Mn3PtNi8 (P4/mmm)

The starting structure is that of MnNi3 (Pm-3m), with 1/9 of the Ni replaced by Pt in one ordered arrangement.

We optimised the atoms and lattice with plane-wave PBE in VASP, keeping the symmetry. For comparison we relaxed it with the machine-learned potential PET-OMat-S.

Computing times, on virtual CPUs of a shared server
Method | k-points | One run
PBE (VASP) | 8×8×3 | 3.3 min on 6 CPUs
PET-OMat-S | n/a | under 1 s on 1 CPU
One run is the wall time to compute the 12-atom cell from scratch, at fixed geometry with those k-points, plus any analysis of its bands, orbitals and charges, which differs between methods.

The density of states is a broadened average over interpolated bands, and can be 20% or more from the value at the Fermi level itself. The formation energy's elemental references include antiferromagnetic fcc Mn. The spins were started parallel, and another order may lie lower.

Property | PBE | PET-OMat-S
Formation energy (eV/atom) | −0.152 | −0.162
Spin moment per atom (μB) | 1.23 | n/a
Volume per atom (Å³) | 11.83 | 11.71
Bulk modulus (GPa) | n/a | 169
Density of states within 0.4 eV of E_F (states/eV per atom) | 1.00 | n/a

It has no band gap in PBE, and the states at the Fermi level are mainly Ni d. PBE in the program Quantum ESPRESSO has no result, as it failed a test of convergence.

At 0 K, PET-OMat-S finds no imaginary vibration in a supercell of 48 atoms.

Tetragonal, P4/mmm (No. 123), with a = 3.630 Å, c = 10.773 Å
Mn 2g (0, 0, 0.3378), 1a (0, 0, 0)
Ni 2e (0, 1/2, 1/2), 2h (1/2, 1/2, 0.3378), 4i (0, 1/2, 0.1755)
Pt 1c (1/2, 1/2, 0)